Relaxed structures: GaAl2BAs4

Hydrostatic pressure was applied to GaAl2BAs4. The atoms and the lattice relaxed at each pressure.

GaAl2BAs4 (Cm), at 1 GPa, relaxed in PBE (GPAW):
{"group": "Cm", "cell": {"a": 27.0, "b": 3.786, "c": 6.667, "beta": 92.87}, "sites": [["Al", "2a", 0.0799, 0, 0.092], ["Al", "2a", 0.1647, 0.5, 0.6886], ["Al", "2a", 0.2011, 0, 0.1883], ["Al", "2a", 0.3041, 0, 0.4912], ["As", "2a", 0.0457, 0.5, 0.2801], ["As", "2a", 0.0725, 0, 0.7136], ["As", "2a", 0.1539, 0.5, 0.047], ["As", "2a", 0.2115, 0, 0.5593], ["As", "2a", 0.2891, 0, 0.1254], ["As", "2a", 0.349, 0.5, 0.6324], ["As", "2a", 0.4215, 0.5, 0.0386], ["As", "2a", 0.4576, 0, 0.6079], ["B", "2a", 0.0374, 0.5, 0.5963], ["B", "2a", 0.4266, 0.5, 0.7199], ["Ga", "2a", 0.3305, 0.5, 0.9901], ["Ga", "2a", 0.4547, 0, 0.2292]]}

GaAl2BAs4 (Cm), at 2 GPa, relaxed in PBE (GPAW):
{"group": "Cm", "cell": {"a": 27.001, "b": 3.771, "c": 6.561, "beta": 92.8}, "sites": [["Al", "2a", 0.0791, 0, 0.0868], ["Al", "2a", 0.1663, 0.5, 0.6938], ["Al", "2a", 0.2002, 0, 0.1981], ["Al", "2a", 0.3061, 0, 0.482], ["As", "2a", 0.0427, 0.5, 0.2681], ["As", "2a", 0.0745, 0, 0.7049], ["As", "2a", 0.1529, 0.5, 0.0562], ["As", "2a", 0.2147, 0, 0.5717], ["As", "2a", 0.2866, 0, 0.1138], ["As", "2a", 0.3517, 0.5, 0.6212], ["As", "2a", 0.4184, 0.5, 0.0484], ["As", "2a", 0.4595, 0, 0.6188], ["B", "2a", 0.0388, 0.5, 0.5903], ["B", "2a", 0.4281, 0.5, 0.7291], ["Ga", "2a", 0.3284, 0.5, 0.9787], ["Ga", "2a", 0.4519, 0, 0.2382]]}

GaAl2BAs4 (Cm), at 3 GPa, relaxed in PBE (GPAW) (doubtful):
{"group": "Cm", "cell": {"a": 27.018, "b": 3.75, "c": 6.425, "beta": 92.56}, "sites": [["Al", "2a", 0.079, 0, 0.078], ["Al", "2a", 0.167, 0.5, 0.6951], ["Al", "2a", 0.1993, 0, 0.2118], ["Al", "2a", 0.308, 0, 0.4748], ["As", "2a", 0.039, 0.5, 0.2513], ["As", "2a", 0.0769, 0, 0.6913], ["As", "2a", 0.1519, 0.5, 0.0666], ["As", "2a", 0.2185, 0, 0.5881], ["As", "2a", 0.2839, 0, 0.1037], ["As", "2a", 0.3551, 0.5, 0.6089], ["As", "2a", 0.4146, 0.5, 0.0604], ["As", "2a", 0.4619, 0, 0.6328], ["B", "2a", 0.0403, 0.5, 0.5804], ["B", "2a", 0.4297, 0.5, 0.7408], ["Ga", "2a", 0.326, 0.5, 0.966], ["Ga", "2a", 0.4489, 0, 0.25]]}
